Relaxed structures: LaScCu4

One point defect at a time was put into LaScCu4: Sc-on-La antisite; H interstitial. The perfect cell has 24 atoms. Its lattice was held, and the atoms relaxed.

A neutral Sc-on-La antisite in LaScCu4 (P6/mmm), 24-atom cell, relaxed in r2SCAN:
{"group": "Fmmm", "cell": {"a": 8.495, "b": 13.817, "c": 14.715}, "sites": [["Cu", "16m", 0, 0.1444, 0.1649], ["Cu", "16m", 0, 0.155, 0.3335], ["Cu", "32p", 0.2486, 0.148, 0.0825], ["La", "4b", 0, 0, 0.5], ["La", "8d", 0.25, 0, 0.25], ["Sc", "4a", 0, 0, 0], ["Sc", "8f", 0.25, 0.25, 0.25], ["Sc", "8h", 0, 0.2441, 0]]}

A neutral Sc-on-La antisite in LaScCu4 (P6/mmm), 24-atom cell, relaxed in PBEsol:
{"group": "Fmmm", "cell": {"a": 8.438, "b": 13.574, "c": 14.615}, "sites": [["Cu", "16m", 0, 0.1438, 0.165], ["Cu", "16m", 0, 0.154, 0.3334], ["Cu", "32p", 0.2487, 0.1471, 0.0826], ["La", "4b", 0, 0, 0.5], ["La", "8d", 0.25, 0, 0.25], ["Sc", "4a", 0, 0, 0], ["Sc", "8f", 0.25, 0.25, 0.25], ["Sc", "8h", 0, 0.2449, 0]]}

A neutral H interstitial in LaScCu4 (P6/mmm), 24-atom cell, relaxed in r2SCAN:
{"group": "Fmm2", "cell": {"a": 8.495, "b": 13.817, "c": 14.715}, "sites": [["Cu", "8c", 0, 0.1403, 0.8365], ["Cu", "8c", 0, 0.1535, 0.1701], ["Cu", "8c", 0, 0.1547, 0.3367], ["Cu", "8c", 0, 0.1564, 0.6693], ["Cu", "16e", 0.2485, 0.152, 0.4215], ["Cu", "16e", 0.2499, 0.1534, 0.5878], ["H", "4a", 0, 0, 0.8363], ["La", "4a", 0, 0, 0.0035], ["La", "4a", 0, 0, 0.505], ["La", "8d", 0.2498, 0, 0.7545], ["Sc", "8b", 0.25, 0.25, 0.2567], ["Sc", "8c", 0, 0.2483, 0.0008]]}

A neutral H interstitial in LaScCu4 (P6/mmm), 24-atom cell, relaxed in PBEsol:
{"group": "Fmm2", "cell": {"a": 8.438, "b": 13.574, "c": 14.615}, "sites": [["Cu", "8c", 0, 0.1402, 0.8366], ["Cu", "8c", 0, 0.1525, 0.1702], ["Cu", "8c", 0, 0.1545, 0.3368], ["Cu", "8c", 0, 0.1545, 0.6695], ["Cu", "16e", 0.2488, 0.1511, 0.4212], ["Cu", "16e", 0.2499, 0.1518, 0.5876], ["H", "4a", 0, 0, 0.8366], ["La", "4a", 0, 0, 0.004], ["La", "4a", 0, 0, 0.5047], ["La", "8d", 0.2497, 0, 0.2546], ["Sc", "8b", 0.25, 0.25, 0.256], ["Sc", "8c", 0, 0.2486, 0.0014]]}
